Monoclinic Ti2Nb3N5 from first principles

The starting structure is that of NbN (Fm-3m), with 2/5 of the Nb replaced by Ti in one ordered arrangement.

Method
Structure relaxed by r2SCAN in the program VASP. Relaxed separately: PBEsol (VASP) and the machine-learned potential PET-MAD-S 1.6.

Computing times, on virtual CPUs of a shared Intel Xeon server
Method | k-points | One run
r2SCAN (VASP) | 11×11×11 | 5.3 min on 16 CPUs
PBEsol (VASP) | 11×11×11 | 3.6 min on 12 CPUs
r2SCAN (VASP, second run) | 11×11×11 | 7.1 min on 12 CPUs
PET-MAD-S 1.6 | n/a | under 1 s on 1 CPU
One run is the wall time to compute the 10-atom cell from scratch, at fixed geometry with those k-points, plus any analysis of its bands, orbitals and charges, which differs between methods.

A machine-learned potential finds that this structure, once disturbed, distorts and gains at least 10 meV per atom. The density of states is a broadened average over interpolated bands, and can be 20% or more from the value at the Fermi level itself. The k-mesh alone can make changes of about 3% in the density of states, so its trend here is hardly resolved.

Structure
The crystal is monoclinic, C2/m (No. 12), with a = 10.314 Å, b = 3.047 Å, c = 7.512 Å, β = 119.7°. Its sites are N 4i (0.2899, 0, 0.202), 4i (0.1108, 0, 0.406), 2b (0, 1/2, 0); Ti 4i (0.6980, 0, 0.300); Nb 2d (0, 1/2, 1/2), 4i (0.0991, 0, 0.890).

Properties
Property | r2SCAN | PBEsol | PET-MAD-S 1.6
Formation energy (eV/atom) | −1.501 | −1.524 | −1.498
Volume per atom (Å³) | 10.25 | 10.02 | 10.25
Bulk modulus (GPa) | n/a | n/a | 273
Density of states at E_F (states/eV per atom) | 0.41 | 0.42 | n/a

It has no band gap in r2SCAN, and the states at the Fermi level are mainly Nb d and Ti d.

Stability
At 0 K, PET-MAD-S 1.6 finds it unstable, with imaginary vibration in a supercell of 40 atoms (down to 181i cm⁻¹).